Computed properties of Pb3Mg2S3Se2 (R3m)

This crystal was modelled from Pb3Cd2S3Se2 (R3m; itself made from PbS by substitution) by replacing Cd by Mg.

The geometry is from PBE (Quantum ESPRESSO, 45 Ry cutoff) under symmetry constraints. Values from the machine-learned potential PET-OMat-S follow a separate relaxation.

Computing times, on virtual CPUs of a shared server
Method | k-points | One run
PBE (Quantum ESPRESSO) | 7×7×7 | 5.9 min on 8 CPUs
PET-OMat-S | n/a | under 1 s on 1 CPU
One run is the wall time to compute the 10-atom cell from scratch, at fixed geometry with those k-points, plus any analysis of its bands, orbitals and charges, which differs between methods.

Spin-orbit coupling is left out of the properties listed below, though the crystal holds Pb. The formation energy's elemental references include the S8 molecule.

Property | Method and value
Band gap (eV) | PBE gives 0.37
Formation energy (eV/atom) | PBE gives −0.823, PET-OMat-S gives −0.821
Volume per atom (Å³) | PBE gives 24.42, PET-OMat-S gives 24.34
Bulk modulus (GPa) | PET-OMat-S gives 53

In PBE the gap is indirect; the valence edge is mainly S p, Se p and Pb s.

At 0 K, PET-OMat-S finds no imaginary vibration in a supercell of 40 atoms.

The crystal is trigonal (R3m). Its primitive cell in extended XYZ format, in Å:
10
Lattice="-2.0342 3.5233 0 2.0342 3.5233 0 -2.0342 -1.1744 -17.0369" pbc="T T T"
S 0 2.349 -11.344
S -2.034 1.174 -8.539
S 0 2.349 -1.838
Se -2.034 3.523 -15.142
Se -2.034 3.523 -5.619
Mg -2.034 3.523 -10.035
Mg 0 2.349 -7.156
Pb -2.034 3.523 -0.075
Pb -2.034 1.174 -13.245
Pb 0 4.698 -3.673

Pb has 3 S at 2.94 to 3.02 and 3 Se at 3.02 to 3.07 Å.